Relaxed structures: GaAl2P3

Biaxial strain was applied to GaAl2P3 in the (010) plane. Positive strain is tensile. Indices refer to the conventional cell of the ordered crystal (Cc). On the cubic axes of the simpler crystal in which Al and Ga aren't told apart, (010) is of the type {110}. The atoms and the rest of the lattice relaxed, so that the only stress is the imposed one.

GaAl2P3 (Cc), +1.2% biaxial strain in the (010) plane, relaxed in PBE (VASP):
{"group": "Cc", "cell": {"a": 6.824, "b": 11.603, "c": 6.825, "beta": 109.48}, "sites": [["Al", "4a", 0.4159, 0.2501, 0.5006], ["Al", "4a", 0.4164, 0.4167, 0.0007], ["Ga", "4a", 0.4162, 0.0833, 0.0007], ["P", "4a", 0.0415, 0.0833, 0.874], ["P", "4a", 0.0425, 0.2496, 0.374], ["P", "4a", 0.0429, 0.4162, 0.8752]]}

GaAl2P3 (Cc), +2.4% biaxial strain in the (010) plane, relaxed in PBE (VASP):
{"group": "Cc", "cell": {"a": 6.905, "b": 11.535, "c": 6.906, "beta": 109.48}, "sites": [["Al", "4a", 0.4154, 0.2502, 0.5012], ["Al", "4a", 0.4158, 0.4167, 0.0012], ["Ga", "4a", 0.4158, 0.0833, 0.0011], ["P", "4a", 0.0419, 0.0833, 0.8734], ["P", "4a", 0.043, 0.2494, 0.3735], ["P", "4a", 0.0434, 0.416, 0.8748]]}

GaAl2P3 (Cc), +3.6% biaxial strain in the (010) plane, relaxed in PBE (VASP):
{"group": "Cc", "cell": {"a": 6.986, "b": 11.476, "c": 6.987, "beta": 109.48}, "sites": [["Al", "4a", 0.415, 0.2502, 0.5016], ["Al", "4a", 0.4154, 0.4168, 0.0017], ["Ga", "4a", 0.4155, 0.0833, 0.0013], ["P", "4a", 0.0422, 0.0833, 0.873], ["P", "4a", 0.0435, 0.2492, 0.3731], ["P", "4a", 0.0438, 0.4159, 0.8745]]}

GaAl2P3 (Cc), +3.6% biaxial strain in the (010) plane, other dimensions held, relaxed in PBE (VASP):
{"group": "Cc", "cell": {"a": 6.986, "b": 11.679, "c": 6.987, "beta": 109.48}, "sites": [["Al", "4a", 0.4156, 0.2502, 0.501], ["Al", "4a", 0.416, 0.4167, 0.0011], ["Ga", "4a", 0.416, 0.0833, 0.0008], ["P", "4a", 0.0414, 0.0833, 0.8735], ["P", "4a", 0.043, 0.2493, 0.3736], ["P", "4a", 0.0434, 0.4159, 0.8751]]}
